Crystal record: MgSnCSe (I212121)

This crystal was built from ZnSnCSe (I212121; itself made from ZnSnP2 by substitution) by replacing Zn by Mg.

Method
The geometry is from PBE (GPAW, 650 eV cutoff) under symmetry constraints. Values from the machine-learned potential PET-OMat-S follow a separate relaxation.

Computing times, on virtual CPUs of a shared server
Method | k-points | One run
PBE (GPAW) | 9×9×9 | 5.2 min on 8 CPUs
PET-OMat-S | n/a | under 1 s on 1 CPU
One run is the wall time to compute the 8-atom cell from scratch, at fixed geometry with those k-points, plus any analysis of its bands, orbitals and charges, which differs between methods.

The formation energy's elemental references include diamond-cubic C.

Structure
data_MgSnCSe
_symmetry_space_group_name_H-M 'I212121'
_symmetry_Int_Tables_number 24
_cell_length_a 5.349
_cell_length_b 5.516
_cell_length_c 11.57
_cell_angle_alpha 90
_cell_angle_beta 90
_cell_angle_gamma 90
loop_
_atom_site_label
_atom_site_fract_x
_atom_site_fract_y
_atom_site_fract_z
C1 0.25 0.0065 0
Mg1 0 0.25 0.4077
Se1 0.7559 0 0.25
Sn1 0 0.25 0.91

Mg has 2 C at 2.22 and 2 Se at 2.63 Å; Sn has 2 C at 2.16 and 2 Se at 2.68 Å.

Properties
Band gap (eV): PBE gives 0.38
Formation energy (eV/atom): PBE gives 0.069, PET-OMat-S gives 0.077
Volume per atom (Å³): PBE gives 21.34, PET-OMat-S gives 21.42
Bulk modulus (GPa): PET-OMat-S gives 64
Harmonic-mean hole mass (m_e): PBE gives 0.15

In PBE the gap is nearly direct; the valence edge is mainly C p and Se p.

Stability
At 0 K, PET-OMat-S finds no imaginary vibration in a supercell of 64 atoms. In PBE it is unstable against its elements.